Trigonal SrPtCuZn from first principles

This crystal was derived from SrPdCuZn (R3m) by replacing Pd by Pt.

The DFT code relaxed the cell in r2SCAN, with the DFT code's soft PAW datasets, plane waves to 500 eV, Gaussian smearing of 0.1 eV. A copy was also relaxed with the hybrid HSE06.

Computing times, on virtual CPUs of a shared AMD EPYC server
Method | k-points | One run
r2SCAN | 11×11×11 | 1.9 min on 1 CPU
r2SCAN+D3(BJ)-ATM | 11×11×11 | 1.8 min on 1 CPU
HSE06 | 9×9×9 | 54 s on 6 CPUs
HSEsol | 9×9×9 | 58 s on 6 CPUs
One run is the wall time to compute the 4-atom cell from scratch, at fixed geometry with those k-points, plus any analysis of its bands, orbitals and charges, which differs between methods.

The plasma energy is the unscreened one, from the bands' slopes on the Fermi surface, which was sampled on a fine grid of its own, and not on the k-mesh. It is not the plasmon's energy, which is shifted by transitions between bands. Among metals that have been measured, Drude fits to optical data mostly come within 10% of such values for simple and noble metals. They are up to about 40% lower for transition metals and their compounds, and lower still for strongly correlated ones. The mean over directions is a root mean square, and can be far from the value in any one direction: here the values in the basal plane and along c differ by a factor of up to 2.1. Spin-orbit coupling can matter with Pt: in tests on metals with 5d elements, it lowered the plasma energy by 5% typically and 17% at most. The resistivity is only the part that phonons cause in a perfect, ordered crystal, by the Boltzmann equation with harmonic phonons and no thermal expansion. In tests, half of 74 compounds measured 1.1 to 2 times r2SCAN's value, or 1.2 to 2.1 times PBEsol's, in part from their defects. A quarter measured more, carbides often several times as much, and a few about a third less than was computed. Spin-orbit coupling is left out, and can matter with Pt: in tests with Ta, W, Re, Ir and Pt, leaving it out put the resistivity 4 to 36% low. The mean over directions is the inverse of the mean conductivity, and is near a polycrystal's value. HSE06 tends to make a metal's bands too wide and its moments too large, so a GGA is often nearer to measurement.

The crystal is trigonal (R3m). Its primitive cell in POSCAR format:
SrPtCuZn
1.0
2.1706 3.7595 0
-2.1706 3.7595 0
0 -2.5064 5.2561
Cu Zn Sr Pt
1 1 1 1
Direct
0.1898 0.1898 0.5693
0.4951 0.4951 0.4853
0.0021 0.0021 0.0064
0.8075 0.8075 0.4225

Property | r2SCAN | HSE06
Formation energy (eV/atom) | −0.540 | −0.540
Volume per atom (Å³) | 21.45 | 21.94
Resistivity from phonons at 300 K (mean over directions), in μΩ cm | 13.1 | n/a
Drude plasma energy (mean over directions), in eV | 4.93 | n/a

It has no band gap in r2SCAN. It has none in HSE06 or HSEsol either.

At 0 K, r2SCAN finds no imaginary vibration in a supercell of 256 atoms.